Relaxed structures: Cu3Ag3In2

Biaxial strain was applied to Cu3Ag3In2 in the (10-10) plane. Positive strain is tensile. Indices refer to the conventional cell of the ordered crystal (R-3m). On the cubic axes of the simpler crystal in which Cu and Ag aren't told apart, (10-10) is of the type {211}. The atoms and the rest of the lattice relaxed, so that the only stress is the imposed one.

Cu3Ag3In2 (R-3m), relaxed in r2SCAN (VASP):
{"group": "R-3m", "cell": {"a": 5.729, "c": 13.72}, "sites": [["Ag", "9d", 0, 0.5, 0.5], ["Cu", "9e", 0, 0.5, 0], ["In", "3a", 0, 0, 0], ["In", "3b", 0, 0, 0.5]]}

Cu3Ag3In2 (R-3m), relaxed in PBEsol (VASP):
{"group": "R-3m", "cell": {"a": 5.679, "c": 13.6}, "sites": [["Ag", "9d", 0, 0.5, 0.5], ["Cu", "9e", 0, 0.5, 0], ["In", "3a", 0, 0, 0], ["In", "3b", 0, 0, 0.5]]}

Cu3Ag3In2 (R-3m), -3% biaxial strain in the (10-10) plane, relaxed in r2SCAN (VASP):
{"group": "C2/m", "cell": {"a": 9.626, "b": 5.557, "c": 5.513, "beta": 120.59}, "sites": [["Ag", "2c", 0, 0, 0.5], ["Ag", "4e", 0.25, 0.25, 0], ["Cu", "2b", 0, 0.5, 0], ["Cu", "4f", 0.25, 0.25, 0.5], ["In", "2a", 0, 0, 0], ["In", "2d", 0, 0.5, 0.5]]}

Cu3Ag3In2 (R-3m), -3% biaxial strain in the (10-10) plane, relaxed in PBEsol (VASP):
{"group": "C2/m", "cell": {"a": 9.538, "b": 5.509, "c": 5.467, "beta": 120.63}, "sites": [["Ag", "2c", 0, 0, 0.5], ["Ag", "4e", 0.25, 0.25, 0], ["Cu", "2b", 0, 0.5, 0], ["Cu", "4f", 0.25, 0.25, 0.5], ["In", "2a", 0, 0, 0], ["In", "2d", 0, 0.5, 0.5]]}

Cu3Ag3In2 (R-3m), -1.5% biaxial strain in the (10-10) plane, relaxed in r2SCAN (VASP):
{"group": "C2/m", "cell": {"a": 9.691, "b": 5.643, "c": 5.566, "beta": 122.34}, "sites": [["Ag", "2c", 0, 0, 0.5], ["Ag", "4e", 0.25, 0.25, 0], ["Cu", "2b", 0, 0.5, 0], ["Cu", "4f", 0.25, 0.25, 0.5], ["In", "2a", 0, 0, 0], ["In", "2d", 0, 0.5, 0.5]]}

Cu3Ag3In2 (R-3m), -1.5% biaxial strain in the (10-10) plane, relaxed in PBEsol (VASP):
{"group": "C2/m", "cell": {"a": 9.608, "b": 5.594, "c": 5.517, "beta": 122.32}, "sites": [["Ag", "2c", 0, 0, 0.5], ["Ag", "4e", 0.25, 0.25, 0], ["Cu", "2b", 0, 0.5, 0], ["Cu", "4f", 0.25, 0.25, 0.5], ["In", "2a", 0, 0, 0], ["In", "2d", 0, 0.5, 0.5]]}

Cu3Ag3In2 (R-3m), +1.5% biaxial strain in the (10-10) plane, relaxed in r2SCAN (VASP):
{"group": "C2/m", "cell": {"a": 9.659, "b": 5.815, "c": 5.803, "beta": 126.77}, "sites": [["Ag", "2c", 0, 0, 0.5], ["Ag", "4e", 0.25, 0.25, 0], ["Cu", "2b", 0, 0.5, 0], ["Cu", "4f", 0.25, 0.25, 0.5], ["In", "2a", 0, 0, 0], ["In", "2d", 0, 0.5, 0.5]]}

Cu3Ag3In2 (R-3m), +1.5% biaxial strain in the (10-10) plane, relaxed in PBEsol (VASP):
{"group": "C2/m", "cell": {"a": 9.583, "b": 5.765, "c": 5.747, "beta": 126.7}, "sites": [["Ag", "2c", 0, 0, 0.5], ["Ag", "4e", 0.25, 0.25, 0], ["Cu", "2b", 0, 0.5, 0], ["Cu", "4f", 0.25, 0.25, 0.5], ["In", "2a", 0, 0, 0], ["In", "2d", 0, 0.5, 0.5]]}

Cu3Ag3In2 (R-3m), +3% biaxial strain in the (10-10) plane, relaxed in r2SCAN (VASP):
{"group": "C2/m", "cell": {"a": 9.544, "b": 5.9, "c": 5.911, "beta": 127.38}, "sites": [["Ag", "2c", 0, 0, 0.5], ["Ag", "4f", 0.25, 0.25, 0.5], ["Cu", "2b", 0, 0.5, 0], ["Cu", "4e", 0.25, 0.25, 0], ["In", "2a", 0, 0, 0], ["In", "2d", 0, 0.5, 0.5]]}

Cu3Ag3In2 (R-3m), +3% biaxial strain in the (10-10) plane, relaxed in PBEsol (VASP):
{"group": "C2/m", "cell": {"a": 9.463, "b": 5.85, "c": 5.858, "beta": 127.35}, "sites": [["Ag", "2c", 0, 0, 0.5], ["Ag", "4f", 0.25, 0.25, 0.5], ["Cu", "2b", 0, 0.5, 0], ["Cu", "4e", 0.25, 0.25, 0], ["In", "2a", 0, 0, 0], ["In", "2d", 0, 0.5, 0.5]]}

Cu3Ag3In2 (R-3m), +3% biaxial strain in the (10-10) plane, other dimensions held, relaxed in r2SCAN (VASP):
{"group": "C2/m", "cell": {"a": 9.922, "b": 5.9, "c": 5.756, "beta": 125.07}, "sites": [["Ag", "2c", 0, 0, 0.5], ["Ag", "4f", 0.25, 0.25, 0.5], ["Cu", "2b", 0, 0.5, 0], ["Cu", "4e", 0.25, 0.25, 0], ["In", "2a", 0, 0, 0], ["In", "2d", 0, 0.5, 0.5]]}

Cu3Ag3In2 (R-3m), +3% biaxial strain in the (10-10) plane, other dimensions held, relaxed in PBEsol (VASP):
{"group": "C2/m", "cell": {"a": 9.837, "b": 5.85, "c": 5.706, "beta": 125.08}, "sites": [["Ag", "2c", 0, 0, 0.5], ["Ag", "4f", 0.25, 0.25, 0.5], ["Cu", "2b", 0, 0.5, 0], ["Cu", "4e", 0.25, 0.25, 0], ["In", "2a", 0, 0, 0], ["In", "2d", 0, 0.5, 0.5]]}
